Relaxed structures: Co3Si2

Films of Co3Si2 were cut with (0001), (10-10) or (10-11) faces. Each has the bulk's composition, and bare surfaces. The in-plane lattice was held at the bulk's, and all atoms relaxed.

Co3Si2 (P-3m1), relaxed in PBEsol:
{"group": "P-3m1", "cell": {"a": 3.73, "c": 4.658}, "sites": [["Co", "1a", 0, 0, 0], ["Co", "2d", "1/3", "2/3", 0.3299], ["Si", "2d", "1/3", "2/3", 0.813]]}

The (0001) surface of Co3Si2 (P-3m1), 9.3 Å film, relaxed in PBEsol:
10
Lattice="3.7298 0 0 -1.8649 3.2301 0 0 0 20.7312" pbc="T T F"
Co 0 2.153 6.61
Si 1.865 1.077 7.152
Co 0 0 8.003
Si 0 2.153 8.911
Co 1.865 1.077 9.569
Co 0 2.153 11.162
Si 1.865 1.077 11.821
Co 0 0 12.728
Si 0 2.153 13.579
Co 1.865 1.077 14.121

The (10-10) surface of Co3Si2 (P-3m1), 9.7 Å film, relaxed in PBEsol:
15
Lattice="3.7298 0 0 0 4.658 0 0 0 21.6137" pbc="T T F"
Si 0 3.791 6.525
Co 0 1.484 6.658
Co 1.865 0.059 7.488
Si 0 0.846 8.715
Co 0 3.106 8.654
Si 1.865 3.82 9.68
Co 1.865 1.552 9.756
Co 0 0 10.807
Si 1.865 0.838 11.934
Co 1.865 3.106 11.858
Si 0 3.812 12.898
Co 0 1.552 12.959
Co 1.865 4.599 14.126
Co 0 3.174 14.955
Si 0 0.868 15.089

The (10-11) surface of Co3Si2 (P-3m1), 8.0 Å film, spin-polarized, relaxed in PBEsol:
15
Lattice="3.7298 0 0 -1.8649 5.6684 0 0 0 20.0967" pbc="T T F"
Co 0 5.136 6.762
Si 0 0.626 6.984
Co 1.865 1.858 7.456
Si 0 3.134 7.754
Co 1.865 4.326 8.27
Co 0 1.184 9.197
Si 1.865 2.376 9.666
Co 0 3.681 10.048
Si 1.865 4.987 10.431
Co 1.865 0.511 10.9
Co 1.865 3.036 11.827
Si 0 4.229 12.343
Co 1.865 5.505 12.641
Si 1.865 1.069 13.113
Co 0 2.226 13.335
